Relaxed structures: IrCoPbO6

One point defect at a time was put into IrCoPbO6: O vacancy; O interstitial; Pb interstitial. The perfect cell has 27 atoms. Its lattice was held, and the atoms relaxed.

IrCoPbO6 (P312), relaxed in r2SCAN:
{"group": "P312", "cell": {"a": 5.064, "c": 4.899}, "sites": [["Co", "1d", "1/3", "2/3", 0.5], ["Ir", "1f", "2/3", "1/3", 0.5], ["O", "6l", 0.0082, 0.3851, 0.2879], ["Pb", "1a", 0, 0, 0]]}

IrCoPbO6 (P312), relaxed in PBEsol:
{"group": "P312", "cell": {"a": 5.066, "c": 4.949}, "sites": [["Co", "1d", "1/3", "2/3", 0.5], ["Ir", "1f", "2/3", "1/3", 0.5], ["O", "6l", 0.0096, 0.388, 0.2911], ["Pb", "1a", 0, 0, 0]]}

A neutral O vacancy in IrCoPbO6 (P312), 27-atom cell, spin-polarized, relaxed in PBEsol (doubtful):
26
Lattice="2.5329 -4.3871 -4.9492 -5.0658 0 -4.9492 2.5329 4.3871 -4.9492" pbc="T T T"
O -1.703 -0.051 -11.489
O -1.636 -2.709 -11.382
O 3.141 -0.021 -11.373
O -1.565 2.744 -11.231
Pb 0.03 -0.081 -9.843
O 1.512 -2.589 -8.497
O 2.041 0.024 -8.473
O -0.91 1.658 -8.451
O 1.592 2.751 -8.453
O -1.173 -1.748 -8.446
O -3.171 -0.114 -8.426
Co 2.552 -1.455 -7.469
Co 0.025 2.926 -7.455
Ir -0.033 -2.916 -7.426
Ir -2.532 1.44 -7.429
Ir 2.587 1.494 -7.37
Co -2.593 -1.475 -7.307
O -1.641 -2.731 -6.37
O 0.988 -1.59 -6.414
O 0.969 1.775 -6.387
O -1.516 2.723 -6.428
O -1.99 -0.018 -6.332
Pb 2.516 -4.36 -4.933
Pb -0.001 0.04 -4.922
O 1.508 2.627 -3.579
O -3.129 -0.046 -3.525

A neutral O interstitial in IrCoPbO6 (P312), 27-atom cell, spin-polarized, relaxed in r2SCAN:
28
Lattice="2.5321 -4.3857 -4.8991 -5.0641 0 -4.8991 2.5321 4.3857 -4.8991" pbc="T T T"
O -0.804 1.413 -13.068
O -1.548 -2.572 -11.132
O 3.242 0.034 -11.113
O -1.48 2.712 -11.116
Pb 0.034 0.057 -9.767
O 1.68 -2.682 -8.304
O -0.938 -1.645 -8.344
O 1.863 0.016 -8.311
O -0.841 1.803 -8.338
O 1.627 2.81 -8.276
O 4.176 -1.306 -8.224
Ir 0.073 -2.871 -7.276
Co -2.509 -1.552 -7.319
Co 2.55 -1.372 -7.273
Ir 2.548 1.465 -7.255
Ir -2.48 1.686 -7.344
Co 0.087 2.992 -7.266
O -2.051 0.035 -6.499
O 1.007 -1.568 -6.255
O -1.49 -2.619 -6.162
O 3.087 0.007 -6.154
O 0.945 1.73 -6.238
O -1.436 2.782 -6.165
Pb -0.336 0.04 -5.027
Pb -4.924 0.093 -4.941
O 1.746 -0.703 -3.772
O 1.771 0.656 -3.838
O -3.067 0.022 -3.432

A neutral O interstitial in IrCoPbO6 (P312), 27-atom cell, spin-polarized, relaxed in PBEsol (doubtful):
28
Lattice="2.5329 -4.3871 -4.9492 -5.0658 0 -4.9492 2.5329 4.3871 -4.9492" pbc="T T T"
O -0.801 1.41 -13.167
O -1.528 -2.554 -11.303
O 3.181 0.027 -11.236
O -1.453 2.685 -11.247
Pb 0.05 0.058 -9.914
O 1.681 -2.648 -8.378
O -0.944 -1.655 -8.401
O 1.87 0.021 -8.362
O -0.848 1.804 -8.396
O 4.168 -1.282 -8.294
O 1.604 2.8 -8.346
Ir 0.083 -2.868 -7.352
Co -2.512 -1.546 -7.395
Co 2.56 -1.353 -7.351
Ir -2.5 1.659 -7.442
Ir 2.55 1.478 -7.328
Co 0.075 2.989 -7.344
O -2.114 0.023 -6.54
O 1.052 -1.606 -6.322
O 0.963 1.782 -6.299
O -1.431 2.741 -6.255
O -1.467 -2.565 -6.242
O 3.045 0.006 -6.217
Pb -0.349 0.043 -5.098
Pb -4.943 0.075 -4.974
O 1.814 0.643 -3.882
O 1.773 -0.717 -3.813
O -3.045 0.013 -3.444

A neutral Pb interstitial in IrCoPbO6 (P312), 27-atom cell, relaxed in r2SCAN:
{"group": "R32", "cell": {"a": 8.771, "c": 14.697}, "sites": [["Co", "3a", 0, 0, 0], ["Co", "6c", 0, 0, 0.3148], ["Ir", "9d", 0, 0.3355, 0], ["O", "18f", 0.0474, 0.1963, 0.7507], ["O", "18f", 0.0854, 0.2069, 0.068], ["O", "18f", 0.09, 0.8887, 0.3938], ["Pb", "3b", 0, 0, 0.5], ["Pb", "9e", 0, 0.6285, 0.5]]}

A neutral Pb interstitial in IrCoPbO6 (P312), 27-atom cell, relaxed in PBEsol:
{"group": "R32", "cell": {"a": 8.774, "c": 14.848}, "sites": [["Co", "3b", 0, 0, 0.5], ["Co", "6c", 0, 0, 0.1861], ["Ir", "9e", 0, 0.3358, 0.5], ["O", "18f", 0.0471, 0.1964, 0.2507], ["O", "18f", 0.0841, 0.2058, 0.5671], ["O", "18f", 0.0907, 0.8904, 0.8905], ["Pb", "3a", 0, 0, 0], ["Pb", "9d", 0, 0.6299, 0]]}
